Relaxed structures: Ge2MnSe4

In Ge2MnSe4, one Mn atom in 4 was replaced by Ti, Fe or Ta. All runs used one cell of 28 atoms, in which the atoms and the lattice relaxed.

Ge2MnSe4 (R-3m), spin-polarized, relaxed in rVV10:
{"group": "R-3m", "cell": {"a": 3.742, "c": 40.483}, "sites": [["Ge", "6c", 0, 0, 0.2397], ["Mn", "3a", 0, 0, 0], ["Se", "6c", 0, 0, 0.1288], ["Se", "6c", 0, 0, 0.3668]]}

Ti substituting for Mn in Ge2MnSe4 (R-3m), 1 in 4, spin-polarized, relaxed in r2SCAN+rVV10:
{"group": "R-3m", "cell": {"a": 7.41, "c": 39.186}, "sites": [["Ge", "6c", 0, 0, 0.2407], ["Ge", "18h", 0.0007, 0.5003, 0.2419], ["Mn", "9e", 0, 0.5, 0], ["Se", "6c", 0, 0, 0.1264], ["Se", "6c", 0, 0, 0.3695], ["Se", "18h", 0.0023, 0.5012, 0.1271], ["Se", "18h", 0.0037, 0.5019, 0.6297], ["Ti", "3a", 0, 0, 0]]}

Ti substituting for Mn in Ge2MnSe4 (R-3m), 1 in 4, spin-polarized, relaxed in rVV10:
{"group": "R-3m", "cell": {"a": 7.503, "c": 40.854}, "sites": [["Ge", "6c", 0, 0, 0.2389], ["Ge", "18h", 0.0018, 0.5009, 0.2391], ["Mn", "9e", 0, 0.5, 0], ["Se", "6c", 0, 0, 0.1286], ["Se", "6c", 0, 0, 0.3669], ["Se", "18h", 0.0013, 0.5006, 0.1292], ["Se", "18h", 0.0038, 0.5019, 0.3678], ["Ti", "3a", 0, 0, 0]]}

Fe substituting for Mn in Ge2MnSe4 (R-3m), 1 in 4, spin-polarized, relaxed in r2SCAN+rVV10:
{"group": "R-3m", "cell": {"a": 7.397, "c": 38.626}, "sites": [["Fe", "3a", 0, 0, 0], ["Ge", "6c", 0, 0, 0.2436], ["Ge", "18h", 0.0012, 0.5006, 0.7571], ["Mn", "9e", 0, 0.5, 0], ["Se", "6c", 0, 0, 0.1265], ["Se", "6c", 0, 0, 0.3701], ["Se", "18h", 0.0008, 0.5004, 0.8741], ["Se", "18h", 0.003, 0.5015, 0.6298]]}

Fe substituting for Mn in Ge2MnSe4 (R-3m), 1 in 4, spin-polarized, relaxed in rVV10 (doubtful):
{"group": "R-3m", "cell": {"a": 7.475, "c": 40.231}, "sites": [["Fe", "3a", 0, 0, 0], ["Ge", "6c", 0, 0, 0.2408], ["Ge", "18h", 0.0008, 0.5004, 0.7598], ["Mn", "9e", 0, 0.5, 0], ["Se", "6c", 0, 0, 0.1286], ["Se", "6c", 0, 0, 0.3669], ["Se", "18h", 0.0009, 0.5004, 0.8718], ["Se", "18h", 0.0096, 0.5048, 0.6338]]}

Ta substituting for Mn in Ge2MnSe4 (R-3m), 1 in 4, spin-polarized, relaxed in r2SCAN+rVV10:
{"group": "R-3m", "cell": {"a": 7.432, "c": 39.412}, "sites": [["Ge", "6c", 0, 0, 0.2392], ["Ge", "18h", 0.0001, 0.5001, 0.2417], ["Mn", "9e", 0, 0.5, 0], ["Se", "6c", 0, 0, 0.1265], ["Se", "6c", 0, 0, 0.3689], ["Se", "18h", 0.0037, 0.5018, 0.1274], ["Se", "18h", 0.0072, 0.5036, 0.6287], ["Ta", "3a", 0, 0, 0]]}

Ta substituting for Mn in Ge2MnSe4 (R-3m), 1 in 4, spin-polarized, relaxed in rVV10:
{"group": "R-3m", "cell": {"a": 7.511, "c": 41.206}, "sites": [["Ge", "6c", 0, 0, 0.2377], ["Ge", "18h", 0.0015, 0.5008, 0.2387], ["Mn", "9e", 0, 0.5, 0], ["Se", "6c", 0, 0, 0.1288], ["Se", "6c", 0, 0, 0.3667], ["Se", "18h", 0.0022, 0.5011, 0.1296], ["Se", "18h", 0.0029, 0.5014, 0.3685], ["Ta", "3a", 0, 0, 0]]}
